Crystal record: Mg4PtPd2Ag (R-3m)

This crystal was built from Mg4RhPd2Ag (R-3m) by replacing Rh by Pt.

Structure relaxed by r2SCAN in the program VASP. Also run on that structure: SCAN (VASP). Relaxed separately: PBEsol (VASP) and the machine-learned potential PET-OMat-S.

Computing times, on virtual CPUs of a shared Intel Xeon server
Method | k-points | One run
r2SCAN (VASP) | 9×9×9 | 92 s on 8 CPUs
PBEsol (VASP) | 9×9×9 | 1.9 min on 1 CPU
SCAN (VASP) | 9×9×9 | 5.8 min on 2 CPUs
PET-OMat-S | n/a | under 1 s on 1 CPU
One run is the wall time to compute the 8-atom cell from scratch, at fixed geometry with those k-points, plus any analysis of its bands, orbitals and charges, which differs between methods.

Optical values are for the mean permittivity over polarisations, from direct transitions, broadened by 0.1 eV or more, and lack excitons, local fields and phonons. They have a k-mesh of their own (14×14×14), which can leave them a few per cent off. Free electrons have Gaussian fillings of 0.2 eV here, and an assumed damping of 0.1 eV. In tests on known metals, the reflectance of orange or red light was typically 5 points off, but up to 30 in coloured ones such as copper and gold. In tests on known crystals, the index and extinction at 193 nm were typically 0.1 off, and at times 0.6. The density of states is a broadened average over interpolated bands, and can be 20% or more from the value at the Fermi level itself.

Formation energy (eV/atom): r2SCAN gives −0.649, PBEsol gives −0.614, PET-OMat-S gives −0.635
Volume per atom (Å³): r2SCAN gives 16.14, PBEsol gives 15.99, PET-OMat-S gives 16.67
Reflectance at 589 nm (%): r2SCAN gives 70.2, PBEsol gives 66.7, SCAN gives 69.1
Refractive index at 589 nm: r2SCAN gives 1.14, PBEsol gives 1.26, SCAN gives 1.25
Extinction coefficient at 193 nm: r2SCAN gives 1.30, PBEsol gives 1.25, SCAN gives 1.30
Bulk modulus (GPa): PET-OMat-S gives 88
Density of states at E_F (states/eV per atom): r2SCAN gives 0.34, PBEsol gives 0.36, SCAN gives 0.35

It has no band gap in r2SCAN.

At 0 K, PET-OMat-S finds no imaginary vibration in a supercell of 64 atoms.

Trigonal, R-3m (No. 166, hexagonal axes), with a = 4.499 Å, c = 22.105 Å
Mg 6c (0, 0, 0.1218), 6c (0, 0, 0.3718)
Pt 3a (0, 0, 0)
Pd 6c (0, 0, 0.2484)
Ag 3b (0, 0, 1/2)